Crystal record: Co3Ni4Pd (P2/m)

Co3Ni4Pd was built from Co3Ni5 (P2/m) by replacing 20% of the Ni by Cu in an ordered pattern, then replacing Cu by Pd.

Method
PBEsol: plane-wave DFT, gave the structure
HSE06: hybrid DFT, at the PBEsol geometry
PET-OMat-S: machine-learned potential, relaxed for itself

Computing times, on virtual CPUs of a shared AMD EPYC server
Method | k-points | One run
PBEsol | 8×10×7 | 2.9 min on 2 CPUs
r2SCAN | 8×10×7 | 2.3 min on 4 CPUs
HSE06 | 7×8×6 | 5.8 min on 12 CPUs
PET-OMat-S | n/a | under 1 s on 1 CPU
One run is the wall time to compute the 8-atom cell from scratch, at fixed geometry with those k-points, plus any analysis of its bands, orbitals and charges, which differs between methods.

HSE06 tends to make a metal's bands too wide and its moments too large, so a GGA is often nearer to measurement. The density of states is a broadened average over interpolated bands, and can be 20% or more from the value at the Fermi level itself. Bulk Co3Ni4Pd was computed with parallel spins. At its relaxed geometry under PBEsol, the lower of two antiparallel starts ends about 45 meV per magnetic atom higher, and no other order was tried.

Structure
data_Co3Ni4Pd
_symmetry_space_group_name_H-M 'P2/m'
_symmetry_Int_Tables_number 10
_cell_length_a 5.009
_cell_length_b 3.52
_cell_length_c 5.552
_cell_angle_alpha 90
_cell_angle_beta 116.11
_cell_angle_gamma 90
loop_
_atom_site_label
_atom_site_fract_x
_atom_site_fract_y
_atom_site_fract_z
Co1 0 0 0
Co2 0.1096 0.5 0.7395
Pd1 0.5 0 0
Ni1 0.2433 0 0.4912
Ni2 0.3683 0.5 0.2536

Properties
Property | PBEsol | HSE06 | PET-OMat-S
Formation energy (eV/atom) | 0.028 | n/a | 0.023
Spin moment per atom (μB) | 1.01 | 1.16 | n/a
Volume per atom (Å³) | 10.99 | n/a | 11.43
Bulk modulus (GPa) | n/a | n/a | 183
Density of states at E_F (states/eV per atom) | 1.06 | 0.24 | n/a

It has no band gap in PBEsol, and the states at the Fermi level are mainly Ni d and Co d. It has none in HSE06 either.

Stability
At 0 K, PET-OMat-S finds no imaginary vibration in a supercell of 64 atoms. In PBEsol it is unstable against its elements.